Relaxed structures: Mg2InBi

In Mg2InBi, a fraction x of the Mg atoms was replaced by Cd. Every composition used one cell of 8 atoms with 4 of these sites, and the atoms and the lattice relaxed.

Mg2InBi (P4/mmm), relaxed in r2SCAN (our DFT code):
{"group": "P4/mmm", "cell": {"a": 4.837, "c": 4.259}, "sites": [["Bi", "1c", 0.5, 0.5, 0], ["In", "1a", 0, 0, 0], ["Mg", "2e", 0, 0.5, 0.5]]}

Mg2InBi (P4/mmm), relaxed in PBEsol (our DFT code):
{"group": "P4/mmm", "cell": {"a": 4.818, "c": 4.228}, "sites": [["Bi", "1c", 0.5, 0.5, 0], ["In", "1a", 0, 0, 0], ["Mg", "2e", 0, 0.5, 0.5]]}

Mg2InBi (P4/mmm), relaxed in optPBE-vdW (VASP):
{"group": "P4/mmm", "cell": {"a": 4.915, "c": 4.277}, "sites": [["Bi", "1c", 0.5, 0.5, 0], ["In", "1a", 0, 0, 0], ["Mg", "2e", 0, 0.5, 0.5]]}

Mg2InBi (P4/mmm), relaxed in r2SCAN+D3(BJ)-ATM (our DFT code):
{"group": "P4/mmm", "cell": {"a": 4.811, "c": 4.227}, "sites": [["Bi", "1c", 0.5, 0.5, 0], ["In", "1a", 0, 0, 0], ["Mg", "2e", 0, 0.5, 0.5]]}

Mg2InBi (P4/mmm), relaxed in HSE06 (our DFT code):
{"group": "P4/mmm", "cell": {"a": 4.831, "c": 4.297}, "sites": [["Bi", "1c", 0.5, 0.5, 0], ["In", "1a", 0, 0, 0], ["Mg", "2e", 0, 0.5, 0.5]]}

Mg2InBi (P4/mmm), relaxed in HSE12s (our DFT code):
{"group": "P4/mmm", "cell": {"a": 4.829, "c": 4.301}, "sites": [["Bi", "1c", 0.5, 0.5, 0], ["In", "1a", 0, 0, 0], ["Mg", "2e", 0, 0.5, 0.5]]}

Mg2InBi (P4/mmm), relaxed in LDA (SIESTA):
{"group": "P4/mmm", "cell": {"a": 4.778, "c": 4.202}, "sites": [["Bi", "1c", 0.5, 0.5, 0], ["In", "1a", 0, 0, 0], ["Mg", "2e", 0, 0.5, 0.5]]}

Mg3CdIn2Bi2 (Fmmm), relaxed in PBEsol (our DFT code):
{"group": "Fmmm", "cell": {"a": 8.587, "b": 9.061, "c": 10.156}, "sites": [["Bi", "8d", 0.25, 0, 0.25], ["Cd", "4a", 0, 0, 0], ["In", "8e", 0.25, 0.25, 0], ["Mg", "4b", 0, 0, 0.5], ["Mg", "8c", 0, 0.25, 0.25]]}

Mg3CdIn2Bi2 (Fmmm), relaxed in HSE06 (our DFT code):
{"group": "Fmmm", "cell": {"a": 8.651, "b": 9.146, "c": 10.277}, "sites": [["Bi", "8d", 0.25, 0, 0.25], ["Cd", "4a", 0, 0, 0], ["In", "8e", 0.25, 0.25, 0], ["Mg", "4b", 0, 0, 0.5], ["Mg", "8c", 0, 0.25, 0.25]]}

MgCdInBi (Pmmm), relaxed in r2SCAN (our DFT code):
{"group": "Pmmm", "cell": {"a": 4.353, "b": 4.395, "c": 5.33}, "sites": [["Bi", "1g", 0, 0.5, 0.5], ["Cd", "1f", 0.5, 0.5, 0], ["In", "1a", 0, 0, 0], ["Mg", "1d", 0.5, 0, 0.5]]}

MgCdInBi (Pmmm), relaxed in PBEsol (our DFT code):
{"group": "Pmmm", "cell": {"a": 4.356, "b": 4.414, "c": 5.156}, "sites": [["Bi", "1g", 0, 0.5, 0.5], ["Cd", "1f", 0.5, 0.5, 0], ["In", "1a", 0, 0, 0], ["Mg", "1d", 0.5, 0, 0.5]]}

MgCdInBi (Pmmm), relaxed in optPBE-vdW (VASP):
{"group": "Pmmm", "cell": {"a": 4.425, "b": 4.457, "c": 5.442}, "sites": [["Bi", "1d", 0.5, 0, 0.5], ["Cd", "1f", 0.5, 0.5, 0], ["In", "1a", 0, 0, 0], ["Mg", "1g", 0, 0.5, 0.5]]}

MgCdInBi (Pmmm), relaxed in r2SCAN+D3(BJ)-ATM (our DFT code):
{"group": "Pmmm", "cell": {"a": 4.328, "b": 4.382, "c": 5.271}, "sites": [["Bi", "1g", 0, 0.5, 0.5], ["Cd", "1f", 0.5, 0.5, 0], ["In", "1a", 0, 0, 0], ["Mg", "1d", 0.5, 0, 0.5]]}

MgCdInBi (Pmmm), relaxed in HSE06 (our DFT code):
{"group": "Pmmm", "cell": {"a": 4.364, "b": 4.44, "c": 5.302}, "sites": [["Bi", "1g", 0, 0.5, 0.5], ["Cd", "1f", 0.5, 0.5, 0], ["In", "1a", 0, 0, 0], ["Mg", "1d", 0.5, 0, 0.5]]}

MgCdInBi (Pmmm), relaxed in HSE12s (our DFT code):
{"group": "Pmmm", "cell": {"a": 4.363, "b": 4.449, "c": 5.301}, "sites": [["Bi", "1g", 0, 0.5, 0.5], ["Cd", "1f", 0.5, 0.5, 0], ["In", "1a", 0, 0, 0], ["Mg", "1d", 0.5, 0, 0.5]]}

MgCdInBi (Pmmm), relaxed in LDA (SIESTA):
{"group": "Pmmm", "cell": {"a": 4.336, "b": 4.369, "c": 5.079}, "sites": [["Bi", "1g", 0, 0.5, 0.5], ["Cd", "1f", 0.5, 0.5, 0], ["In", "1a", 0, 0, 0], ["Mg", "1d", 0.5, 0, 0.5]]}

MgCd3In2Bi2 (Fmmm), unstable to distortion according to a learned potential, relaxed in PBEsol (our DFT code):
{"group": "Fmmm", "cell": {"a": 8.761, "b": 8.822, "c": 10.369}, "sites": [["Bi", "8e", 0.25, 0.25, 0], ["Cd", "4b", 0, 0, 0.5], ["Cd", "8c", 0, 0.25, 0.25], ["In", "8d", 0.25, 0, 0.25], ["Mg", "4a", 0, 0, 0]]}

MgCd3In2Bi2 (Fmmm), unstable to distortion according to a learned potential, relaxed in HSE06 (our DFT code):
{"group": "Fmmm", "cell": {"a": 8.79, "b": 8.965, "c": 10.594}, "sites": [["Bi", "8e", 0.25, 0.25, 0], ["Cd", "4b", 0, 0, 0.5], ["Cd", "8c", 0, 0.25, 0.25], ["In", "8d", 0.25, 0, 0.25], ["Mg", "4a", 0, 0, 0]]}

Cd2InBi (P4/mmm), relaxed in r2SCAN (our DFT code):
{"group": "P4/mmm", "cell": {"a": 4.868, "c": 4.396}, "sites": [["Bi", "1c", 0.5, 0.5, 0], ["Cd", "2e", 0, 0.5, 0.5], ["In", "1a", 0, 0, 0]]}

Cd2InBi (P4/mmm), relaxed in PBEsol (our DFT code):
{"group": "P4/mmm", "cell": {"a": 4.814, "c": 4.333}, "sites": [["Bi", "1c", 0.5, 0.5, 0], ["Cd", "2e", 0, 0.5, 0.5], ["In", "1a", 0, 0, 0]]}

Cd2InBi (P4/mmm), relaxed in r2SCAN+D3(BJ)-ATM (our DFT code):
{"group": "P4/mmm", "cell": {"a": 4.832, "c": 4.377}, "sites": [["Bi", "1c", 0.5, 0.5, 0], ["Cd", "2e", 0, 0.5, 0.5], ["In", "1a", 0, 0, 0]]}

Cd2InBi (P4/mmm), relaxed in HSE06 (our DFT code):
{"group": "P4/mmm", "cell": {"a": 4.833, "c": 4.505}, "sites": [["Bi", "1c", 0.5, 0.5, 0], ["Cd", "2e", 0, 0.5, 0.5], ["In", "1a", 0, 0, 0]]}

Cd2InBi (P4/mmm), relaxed in HSE12s (our DFT code):
{"group": "P4/mmm", "cell": {"a": 4.838, "c": 4.506}, "sites": [["Bi", "1c", 0.5, 0.5, 0], ["Cd", "2e", 0, 0.5, 0.5], ["In", "1a", 0, 0, 0]]}

Cd2InBi (P4/mmm), relaxed in LDA (SIESTA):
{"group": "P4/mmm", "cell": {"a": 4.724, "c": 4.337}, "sites": [["Bi", "1c", 0.5, 0.5, 0], ["Cd", "2e", 0, 0.5, 0.5], ["In", "1a", 0, 0, 0]]}
